Relaxed structures: CaMg5Pt6

Films of CaMg5Pt6 with (010) faces were cut to different thicknesses. Each has the bulk's composition, and bare surfaces. Indices refer to the conventional cell of the ordered crystal (Cmmm). On the tetragonal axes of the simpler crystal in which Mg and Ca aren't told apart, (010) is of the type {110}. The in-plane lattice was held at the bulk's, and all atoms relaxed.

The (010) surface of CaMg5Pt6 (Cmmm), 6.4 Å film, relaxed in r2SCAN:
12
Lattice="4.2814 0.0004 0 -0.0007 7.0929 0 0 0 17.343" pbc="T T F"
Mg 0 0 6.33
Mg 0 3.546 6.364
Pt 2.141 1.874 6.638
Pt 2.14 5.219 6.638
Ca 2.141 0 8.671
Pt 0 1.916 8.671
Mg 2.14 3.547 8.671
Pt -0.001 5.177 8.671
Pt 2.141 1.874 10.705
Pt 2.14 5.219 10.705
Mg 0 0 11.013
Mg 0 3.546 10.979

The (010) surface of CaMg5Pt6 (Cmmm), 6.4 Å film, relaxed in PBEsol:
12
Lattice="4.2427 0.0004 0 -0.0007 7.1256 0 0 0 17.343" pbc="T T F"
Mg 0 0 6.346
Mg 0 3.563 6.368
Pt 2.121 1.875 6.671
Pt 2.121 5.251 6.671
Ca 2.121 0 8.671
Pt 0 1.916 8.671
Mg 2.121 3.563 8.671
Pt -0.001 5.21 8.671
Pt 2.121 1.875 10.672
Pt 2.121 5.251 10.672
Mg 0 0 10.997
Mg 0 3.563 10.975

The (010) surface of CaMg5Pt6 (Cmmm), 12.7 Å film, relaxed in r2SCAN:
24
Lattice="4.2814 0.0004 0 -0.0007 7.0929 0 0 0 23.7017" pbc="T T F"
Mg 0 0 6.26
Mg 0 3.546 6.319
Pt 2.141 1.878 6.615
Pt 2.14 5.216 6.615
Ca 2.141 0 8.622
Pt 0 1.904 8.62
Pt -0.001 5.189 8.62
Mg 2.14 3.547 8.674
Mg 0 0 10.814
Pt 2.141 1.836 10.841
Mg 0 3.546 10.767
Pt 2.14 5.257 10.841
Mg 2.141 0 12.888
Pt 0 1.836 12.861
Mg 2.14 3.547 12.935
Pt -0.001 5.257 12.861
Mg 0 3.546 15.028
Ca 0 0 15.08
Pt 2.141 1.904 15.081
Pt 2.14 5.189 15.081
Pt 0 1.877 17.086
Pt -0.001 5.216 17.086
Mg 2.141 0 17.442
Mg 2.14 3.547 17.383

The (010) surface of CaMg5Pt6 (Cmmm), 12.7 Å film, relaxed in PBEsol:
24
Lattice="4.2427 0.0004 0 -0.0007 7.1256 0 0 0 23.7017" pbc="T T F"
Mg 0 0 6.304
Mg 0 3.563 6.344
Pt 2.121 1.882 6.673
Pt 2.121 5.244 6.673
Pt 0 1.904 8.643
Pt -0.001 5.221 8.643
Ca 2.121 0 8.65
Mg 2.121 3.563 8.707
Mg 0 0 10.814
Pt 2.121 1.838 10.844
Mg 0 3.563 10.777
Pt 2.121 5.288 10.844
Mg 2.121 0 12.888
Pt 0 1.838 12.857
Mg 2.121 3.563 12.925
Pt -0.001 5.288 12.857
Mg 0 3.563 14.995
Ca 0 0 15.052
Pt 2.121 1.904 15.059
Pt 2.121 5.222 15.059
Pt 0 1.882 17.029
Pt -0.001 5.244 17.029
Mg 2.121 0 17.397
Mg 2.121 3.563 17.358

The (010) surface of CaMg5Pt6 (Cmmm), 19.1 Å film, relaxed in r2SCAN:
36
Lattice="4.2814 0.0004 0 -0.0007 7.0929 0 0 0 30.0604" pbc="T T F"
Mg 0 0 6.228
Mg 0 3.546 6.284
Pt 2.141 1.883 6.583
Pt 2.14 5.21 6.583
Ca 2.141 0 8.588
Pt 0 1.901 8.589
Mg 2.14 3.547 8.641
Pt -0.001 5.191 8.589
Mg 0 3.546 10.733
Mg 0 0 10.782
Pt 2.141 1.841 10.806
Pt 2.14 5.253 10.806
Mg 2.141 0 12.833
Pt 0 1.839 12.838
Pt -0.001 5.254 12.838
Mg 2.14 3.547 12.894
Ca 0 0 15.03
Pt 2.141 1.887 15.03
Mg 0 3.546 15.03
Pt 2.14 5.206 15.03
Mg 2.141 0 17.228
Pt 0 1.839 17.223
Mg 2.14 3.547 17.167
Pt -0.001 5.254 17.223
Mg 0 0 19.279
Pt 2.141 1.841 19.255
Mg 0 3.546 19.327
Pt 2.14 5.253 19.255
Mg 2.14 3.547 21.419
Ca 2.141 0 21.472
Pt 0 1.901 21.471
Pt -0.001 5.191 21.471
Pt 2.141 1.883 23.477
Pt 2.14 5.21 23.477
Mg 0 0 23.832
Mg 0 3.546 23.776

The (010) surface of CaMg5Pt6 (Cmmm), 19.1 Å film, relaxed in PBEsol:
36
Lattice="4.2427 0.0004 0 -0.0007 7.1256 0 0 0 30.0604" pbc="T T F"
Mg 0 0 6.299
Mg 0 3.563 6.335
Pt 2.121 1.887 6.667
Pt 2.121 5.239 6.667
Ca 2.121 0 8.643
Pt 0 1.902 8.636
Pt -0.001 5.224 8.636
Mg 2.121 3.563 8.701
Mg 0 0 10.808
Pt 2.121 1.842 10.836
Mg 0 3.563 10.768
Pt 2.121 5.284 10.836
Mg 2.121 0 12.859
Pt 0 1.841 12.859
Mg 2.121 3.563 12.911
Pt -0.001 5.284 12.859
Ca 0 0 15.03
Pt 2.121 1.887 15.03
Mg 0 3.563 15.03
Pt 2.121 5.239 15.03
Mg 2.121 3.563 17.15
Mg 2.121 0 17.202
Pt 0 1.841 17.202
Pt -0.001 5.284 17.202
Pt 2.121 1.842 19.225
Pt 2.121 5.284 19.225
Mg 0 0 19.252
Mg 0 3.563 19.292
Ca 2.121 0 21.417
Pt 0 1.902 21.424
Mg 2.121 3.563 21.359
Pt -0.001 5.224 21.424
Pt 2.121 1.887 23.393
Pt 2.121 5.239 23.393
Mg 0 3.563 23.725
Mg 0 0 23.761
